Relaxed structures: Co3Cu2

Biaxial strain was applied to Co3Cu2 in the (0001) plane. Positive strain is tensile. The atoms and the rest of the lattice relaxed, so that the only stress is the imposed one.

Co3Cu2 (P3m1), spin-polarized, relaxed in PBE (VASP):
{"group": "P3m1", "cell": {"a": 2.505, "c": 20.798}, "sites": [["Co", "1b", "1/3", "2/3", 0.0539], ["Co", "1b", "1/3", "2/3", 0.4546], ["Co", "1b", "1/3", "2/3", 0.645], ["Co", "1b", "1/3", "2/3", 0.8493], ["Co", "1c", "2/3", "1/3", 0.147], ["Co", "1c", "2/3", "1/3", 0.5498], ["Cu", "1b", "1/3", "2/3", 0.2495], ["Cu", "1c", "2/3", "1/3", 0.3524], ["Cu", "1c", "2/3", "1/3", 0.7474], ["Cu", "1c", "2/3", "1/3", 0.9511]]}

Co3Cu2 (P3m1), -2% biaxial strain in the (0001) plane, spin-polarized, relaxed in PBE (VASP):
{"group": "P3m1", "cell": {"a": 2.455, "c": 21.062}, "sites": [["Co", "1b", "1/3", "2/3", 0.0538], ["Co", "1b", "1/3", "2/3", 0.4545], ["Co", "1b", "1/3", "2/3", 0.6452], ["Co", "1b", "1/3", "2/3", 0.8494], ["Co", "1c", "2/3", "1/3", 0.1469], ["Co", "1c", "2/3", "1/3", 0.5498], ["Cu", "1b", "1/3", "2/3", 0.2494], ["Cu", "1c", "2/3", "1/3", 0.3523], ["Cu", "1c", "2/3", "1/3", 0.7476], ["Cu", "1c", "2/3", "1/3", 0.9512]]}

Co3Cu2 (P3m1), -1% biaxial strain in the (0001) plane, spin-polarized, relaxed in PBE (VASP):
{"group": "P3m1", "cell": {"a": 2.48, "c": 20.929}, "sites": [["Co", "1b", "1/3", "2/3", 0.0539], ["Co", "1b", "1/3", "2/3", 0.4545], ["Co", "1b", "1/3", "2/3", 0.6451], ["Co", "1b", "1/3", "2/3", 0.8493], ["Co", "1c", "2/3", "1/3", 0.147], ["Co", "1c", "2/3", "1/3", 0.5497], ["Cu", "1b", "1/3", "2/3", 0.2494], ["Cu", "1c", "2/3", "1/3", 0.3524], ["Cu", "1c", "2/3", "1/3", 0.7475], ["Cu", "1c", "2/3", "1/3", 0.9512]]}

Co3Cu2 (P3m1), +1% biaxial strain in the (0001) plane, spin-polarized, relaxed in PBE (VASP):
{"group": "P3m1", "cell": {"a": 2.53, "c": 20.668}, "sites": [["Co", "1b", "1/3", "2/3", 0.0539], ["Co", "1b", "1/3", "2/3", 0.4547], ["Co", "1b", "1/3", "2/3", 0.6449], ["Co", "1b", "1/3", "2/3", 0.8492], ["Co", "1c", "2/3", "1/3", 0.147], ["Co", "1c", "2/3", "1/3", 0.5498], ["Cu", "1b", "1/3", "2/3", 0.2495], ["Cu", "1c", "2/3", "1/3", 0.3526], ["Cu", "1c", "2/3", "1/3", 0.7474], ["Cu", "1c", "2/3", "1/3", 0.951]]}

Co3Cu2 (P3m1), +2% biaxial strain in the (0001) plane, spin-polarized, relaxed in PBE (VASP):
{"group": "P3m1", "cell": {"a": 2.555, "c": 20.538}, "sites": [["Co", "1b", "1/3", "2/3", 0.0539], ["Co", "1b", "1/3", "2/3", 0.4549], ["Co", "1b", "1/3", "2/3", 0.6448], ["Co", "1b", "1/3", "2/3", 0.8491], ["Co", "1c", "2/3", "1/3", 0.147], ["Co", "1c", "2/3", "1/3", 0.5498], ["Cu", "1b", "1/3", "2/3", 0.2497], ["Cu", "1c", "2/3", "1/3", 0.3527], ["Cu", "1c", "2/3", "1/3", 0.7472], ["Cu", "1c", "2/3", "1/3", 0.9509]]}

Co3Cu2 (P3m1), +2% biaxial strain in the (0001) plane, other dimensions held, spin-polarized, relaxed in PBE (VASP):
{"group": "P3m1", "cell": {"a": 2.555, "c": 20.798}, "sites": [["Co", "1b", "1/3", "2/3", 0.0541], ["Co", "1b", "1/3", "2/3", 0.455], ["Co", "1b", "1/3", "2/3", 0.6446], ["Co", "1b", "1/3", "2/3", 0.8492], ["Co", "1c", "2/3", "1/3", 0.1468], ["Co", "1c", "2/3", "1/3", 0.5498], ["Cu", "1b", "1/3", "2/3", 0.2495], ["Cu", "1c", "2/3", "1/3", 0.3528], ["Cu", "1c", "2/3", "1/3", 0.7472], ["Cu", "1c", "2/3", "1/3", 0.9511]]}
